Relaxed structures: Cu3AsTe2Se2

A uniaxial stress strained Cu3AsTe2Se2 along [001]. Positive strain is tensile. Indices refer to the conventional cell of the ordered crystal (C2). The atoms and the rest of the lattice relaxed, so that the only stress is the imposed one.

Cu3AsTe2Se2 (C2), relaxed in HSEsol+SOC:
{"group": "C2", "cell": {"a": 12.568, "b": 5.73, "c": 5.737, "beta": 116.15}, "sites": [["As", "2b", 0, 0.4975, 0.5], ["Cu", "2a", 0, 0.0347, 0], ["Cu", "4c", 0.2494, 0.5303, 0.281], ["Se", "4c", 0.1248, 0.2703, 0.3699], ["Te", "4c", 0.1338, 0.7714, 0.8783]]}

Cu3AsTe2Se2 (C2), +1% uniaxial strain along [001], relaxed in r2SCAN:
{"group": "C2", "cell": {"a": 12.768, "b": 5.755, "c": 5.836, "beta": 116.84}, "sites": [["As", "2b", 0, 0.4947, 0.5], ["Cu", "2a", 0, 0.0416, 0], ["Cu", "4c", 0.2496, 0.5268, 0.2753], ["Se", "4c", 0.1295, 0.2642, 0.3679], ["Te", "4c", 0.1322, 0.7789, 0.8838]]}

Cu3AsTe2Se2 (C2), +1% uniaxial strain along [001], relaxed in PBEsol:
{"group": "C2", "cell": {"a": 12.665, "b": 5.711, "c": 5.795, "beta": 116.91}, "sites": [["As", "2b", 0, 0.4941, 0.5], ["Cu", "2a", 0, 0.0435, 0], ["Cu", "4c", 0.2499, 0.5266, 0.2754], ["Se", "4c", 0.1312, 0.261, 0.3659], ["Te", "4c", 0.1326, 0.7817, 0.8873]]}

Cu3AsTe2Se2 (C2), +1% uniaxial strain along [001], relaxed in HSE06:
{"group": "C2", "cell": {"a": 12.693, "b": 5.786, "c": 5.872, "beta": 116.5}, "sites": [["As", "2b", 0, 0.4979, 0.5], ["Cu", "2a", 0, 0.0328, 0], ["Cu", "4c", 0.2486, 0.5311, 0.2794], ["Se", "4c", 0.1239, 0.2724, 0.3724], ["Te", "4c", 0.1337, 0.7693, 0.8747]]}

Cu3AsTe2Se2 (C2), +1% uniaxial strain along [001], relaxed in HSEsol+SOC:
{"group": "C2", "cell": {"a": 12.549, "b": 5.711, "c": 5.794, "beta": 116.45}, "sites": [["As", "2b", 0, 0.4973, 0.5], ["Cu", "2a", 0, 0.0347, 0], ["Cu", "4c", 0.2487, 0.5306, 0.2801], ["Se", "4c", 0.1249, 0.2698, 0.3707], ["Te", "4c", 0.1341, 0.7717, 0.8777]]}

Cu3AsTe2Se2 (C2), +2% uniaxial strain along [001], relaxed in r2SCAN:
{"group": "C2", "cell": {"a": 12.753, "b": 5.735, "c": 5.894, "beta": 117.16}, "sites": [["As", "2b", 0, 0.4947, 0.5], ["Cu", "2a", 0, 0.042, 0], ["Cu", "4c", 0.2493, 0.5267, 0.2746], ["Se", "4c", 0.1296, 0.2638, 0.3687], ["Te", "4c", 0.1323, 0.7792, 0.8836]]}

Cu3AsTe2Se2 (C2), +2% uniaxial strain along [001], relaxed in PBEsol:
{"group": "C2", "cell": {"a": 12.65, "b": 5.689, "c": 5.853, "beta": 117.23}, "sites": [["As", "2b", 0, 0.4941, 0.5], ["Cu", "2a", 0, 0.0437, 0], ["Cu", "4c", 0.2496, 0.5265, 0.2749], ["Se", "4c", 0.1312, 0.2606, 0.3666], ["Te", "4c", 0.1328, 0.782, 0.8871]]}

Cu3AsTe2Se2 (C2), +2% uniaxial strain along [001], relaxed in HSE06:
{"group": "C2", "cell": {"a": 12.677, "b": 5.767, "c": 5.93, "beta": 116.82}, "sites": [["As", "2b", 0, 0.4978, 0.5], ["Cu", "2a", 0, 0.0327, 0], ["Cu", "4c", 0.2478, 0.5314, 0.2784], ["Se", "4c", 0.124, 0.2719, 0.3733], ["Te", "4c", 0.134, 0.7696, 0.874]]}

Cu3AsTe2Se2 (C2), +2% uniaxial strain along [001], relaxed in HSEsol+SOC:
{"group": "C2", "cell": {"a": 12.533, "b": 5.691, "c": 5.851, "beta": 116.76}, "sites": [["As", "2b", 0, 0.4972, 0.5], ["Cu", "2a", 0, 0.0346, 0], ["Cu", "4c", 0.2479, 0.5309, 0.2792], ["Se", "4c", 0.1249, 0.2693, 0.3716], ["Te", "4c", 0.1344, 0.772, 0.877]]}

Cu3AsTe2Se2 (C2), +3% uniaxial strain along [001], relaxed in r2SCAN:
{"group": "C2", "cell": {"a": 12.739, "b": 5.715, "c": 5.952, "beta": 117.48}, "sites": [["As", "2b", 0, 0.4947, 0.5], ["Cu", "2a", 0, 0.0425, 0], ["Cu", "4c", 0.249, 0.5266, 0.2739], ["Se", "4c", 0.1297, 0.2634, 0.3694], ["Te", "4c", 0.1324, 0.7796, 0.8834]]}

Cu3AsTe2Se2 (C2), +3% uniaxial strain along [001], relaxed in PBEsol:
{"group": "C2", "cell": {"a": 12.635, "b": 5.668, "c": 5.91, "beta": 117.56}, "sites": [["As", "2b", 0, 0.494, 0.5], ["Cu", "2a", 0, 0.0439, 0], ["Cu", "4c", 0.2493, 0.5265, 0.2743], ["Se", "4c", 0.1312, 0.2602, 0.3673], ["Te", "4c", 0.133, 0.7824, 0.8868]]}

Cu3AsTe2Se2 (C2), +3% uniaxial strain along [001], relaxed in HSE06:
{"group": "C2", "cell": {"a": 12.661, "b": 5.749, "c": 5.989, "beta": 117.13}, "sites": [["As", "2b", 0, 0.4976, 0.5], ["Cu", "2a", 0, 0.0325, 0], ["Cu", "4c", 0.247, 0.5317, 0.2775], ["Se", "4c", 0.124, 0.2714, 0.3743], ["Te", "4c", 0.1343, 0.7699, 0.8734]]}

Cu3AsTe2Se2 (C2), +3% uniaxial strain along [001], relaxed in HSEsol+SOC:
{"group": "C2", "cell": {"a": 12.517, "b": 5.673, "c": 5.909, "beta": 117.08}, "sites": [["As", "2b", 0, 0.497, 0.5], ["Cu", "2a", 0, 0.0344, 0], ["Cu", "4c", 0.2471, 0.5313, 0.2782], ["Se", "4c", 0.125, 0.2687, 0.3725], ["Te", "4c", 0.1347, 0.7724, 0.8764]]}

Cu3AsTe2Se2 (C2), +3% uniaxial strain along [001], other dimensions held, relaxed in r2SCAN:
{"group": "C2", "cell": {"a": 12.863, "b": 5.776, "c": 5.952, "beta": 117.21}, "sites": [["As", "2b", 0, 0.4954, 0.5], ["Cu", "2a", 0, 0.0432, 0], ["Cu", "4c", 0.2494, 0.5257, 0.2742], ["Se", "4c", 0.1297, 0.2639, 0.3695], ["Te", "4c", 0.1321, 0.7792, 0.8839]]}

Cu3AsTe2Se2 (C2), +3% uniaxial strain along [001], other dimensions held, relaxed in PBEsol:
{"group": "C2", "cell": {"a": 12.758, "b": 5.734, "c": 5.91, "beta": 117.27}, "sites": [["As", "2b", 0, 0.4951, 0.5], ["Cu", "2a", 0, 0.0449, 0], ["Cu", "4c", 0.2497, 0.5255, 0.2746], ["Se", "4c", 0.1313, 0.2606, 0.3674], ["Te", "4c", 0.1327, 0.782, 0.8876]]}

Cu3AsTe2Se2 (C2), +3% uniaxial strain along [001], other dimensions held, relaxed in HSE06:
{"group": "C2", "cell": {"a": 12.786, "b": 5.807, "c": 5.988, "beta": 116.9}, "sites": [["As", "2b", 0, 0.4988, 0.5], ["Cu", "2a", 0, 0.034, 0], ["Cu", "4c", 0.2478, 0.53, 0.2774], ["Se", "4c", 0.1239, 0.2728, 0.3754], ["Te", "4c", 0.1336, 0.7689, 0.8736]]}

Cu3AsTe2Se2 (C2), +3% uniaxial strain along [001], other dimensions held, relaxed in HSEsol+SOC:
{"group": "C2", "cell": {"a": 12.641, "b": 5.731, "c": 5.909, "beta": 116.84}, "sites": [["As", "2b", 0, 0.4981, 0.5], ["Cu", "2a", 0, 0.036, 0], ["Cu", "4c", 0.248, 0.5295, 0.2784], ["Se", "4c", 0.1249, 0.27, 0.3735], ["Te", "4c", 0.1341, 0.7715, 0.8769]]}
